Relaxed structures: IrNi3GeSi3

The amount of Sb in IrNi3GeSi3 was varied, by putting it in place of one Si atom (next to 2 Ge, 1 Ir and 5 Ni) in cells of 32 and 16 atoms. In each cell the atoms and the lattice relaxed.

IrNi3GeSi3 (Pm), relaxed in r2SCAN+rVV10:
{"group": "Pm", "cell": {"a": 5.228, "b": 3.38, "c": 5.805, "beta": 90.29}, "sites": [["Ge", "1a", 0.6717, 0, 0.9229], ["Ir", "1b", 0.0046, 0.5, 0.8054], ["Ni", "1a", 0.0064, 0, 0.2009], ["Ni", "1a", 0.5053, 0, 0.3099], ["Ni", "1b", 0.4943, 0.5, 0.6796], ["Si", "1a", 0.1848, 0, 0.5694], ["Si", "1b", 0.3151, 0.5, 0.0966], ["Si", "1b", 0.8178, 0.5, 0.4155]]}

Sb substituting for Si (next to 2 Ge, 1 Ir and 5 Ni) in IrNi3GeSi3 (Pm), 8.33% Sb, relaxed in PBEsol:
32
Lattice="-5.2818 0 5.8161 5.2861 0 5.8208 -5.2839 6.8193 -0.0024" pbc="T T T"
Ni -2.68 1.733 1.859
Ni -2.672 5.114 1.899
Si -4.3 3.421 2.522
Si -4.3 6.808 2.522
Si -0.951 1.701 3.372
Si -6.26 5.114 3.443
Si -0.975 5.114 3.411
Ni -2.549 0.132 3.944
Ni -2.619 3.419 4.021
Ni -2.619 6.81 4.021
Ni -0.035 3.34 4.63
Ni 0.052 0.009 4.669
Ni -5.232 3.401 4.666
Si -3.62 1.711 5.248
Si -3.64 5.114 5.243
Si 1.664 1.699 5.251
Ge -1.662 0.039 6.306
Ge 3.521 0.002 6.289
Ge -6.946 3.371 6.304
Ge -1.763 3.408 6.287
Ir -5.25 1.653 6.936
Ir 0.034 1.756 6.938
Ir -5.245 5.114 6.961
Ir -0.051 5.114 7.046
Ni -2.678 1.677 7.678
Ni -2.68 5.114 7.705
Si 0.986 0.033 8.294
Si -4.298 3.376 8.291
Si -0.949 1.709 9.191
Ni -2.547 3.278 9.762
Ni -0.033 0.07 10.448
Sb -3.611 5.114 11.002

Sb substituting for Si (next to 2 Ge, 1 Ir and 5 Ni) in IrNi3GeSi3 (Pm), 8.33% Sb, relaxed in r2SCAN+rVV10:
32
Lattice="-5.2777 0 5.8404 5.2773 0 5.841 -5.2775 6.8197 -0.0003" pbc="T T T"
Ni -2.67 1.73 1.857
Ni -2.661 5.115 1.899
Si -4.301 3.419 2.54
Si -4.301 6.81 2.54
Si -0.952 1.697 3.379
Si -0.972 5.115 3.417
Si -6.255 5.115 3.45
Ni -2.56 0.134 3.967
Ni -2.627 3.424 4.045
Ni -2.627 6.806 4.045
Ni -0.038 3.336 4.637
Ni 0.045 0.007 4.679
Ni -5.233 3.403 4.679
Si -3.613 1.716 5.287
Si 1.665 1.694 5.287
Si -3.633 5.115 5.285
Ge -1.66 0.04 6.32
Ge 3.522 0.002 6.301
Ge -6.938 3.37 6.32
Ge -1.756 3.408 6.3
Ir -5.242 1.656 6.972
Ir 0.035 1.754 6.972
Ir -5.238 5.115 6.999
Ir -0.045 5.115 7.085
Ni -2.67 1.68 7.698
Ni -2.672 5.115 7.72
Si 0.974 0.034 8.331
Si -4.303 3.376 8.331
Si -0.952 1.713 9.219
Ni -2.56 3.276 9.808
Ni -0.038 0.074 10.477
Sb -3.615 5.115 11.056

Sb substituting for Si (next to 2 Ge, 1 Ir and 5 Ni) in IrNi3GeSi3 (Pm), 16.7% Sb, relaxed in PBEsol:
16
Lattice="-5.3021 3.4644 0.008 5.3021 3.4644 -0.008 0.0094 3.4644 -5.8377" pbc="T T T"
Ge 3.61 6.904 -5.338
Ge -1.693 6.954 -5.33
Ir 0.038 5.197 -4.682
Ir -0.021 8.661 -4.614
Ni -2.666 5.197 -3.955
Ni 2.605 5.197 -3.97
Si 0.992 3.45 -3.339
Si 0.992 6.943 -3.339
Si -0.922 5.197 -2.425
Si 4.285 5.197 -2.427
Ni 2.733 3.311 -1.872
Ni -2.569 3.617 -1.864
Ni -0.018 3.377 -1.177
Ni -0.018 7.016 -1.177
Sb 1.678 5.197 -0.658
Si 1.654 1.732 -0.551

Sb substituting for Si (next to 2 Ge, 1 Ir and 5 Ni) in IrNi3GeSi3 (Pm), 16.7% Sb, relaxed in r2SCAN+rVV10:
16
Lattice="-5.2965 3.4622 0.0096 5.2965 3.4622 -0.0096 0.0112 3.4622 -5.8668" pbc="T T T"
Ge -1.683 6.95 -5.369
Ge 3.614 6.899 -5.379
Ir 0.045 5.193 -4.696
Ir -0.014 8.655 -4.625
Ni -2.654 5.193 -3.98
Ni 2.614 5.193 -4.005
Si 0.986 3.449 -3.348
Si 0.986 6.937 -3.348
Si -0.924 5.193 -2.444
Si 4.28 5.193 -2.449
Ni 2.719 3.311 -1.874
Ni -2.577 3.614 -1.865
Ni -0.02 3.373 -1.194
Ni -0.02 7.013 -1.194
Sb 1.671 5.193 -0.647
Si 1.658 1.731 -0.536
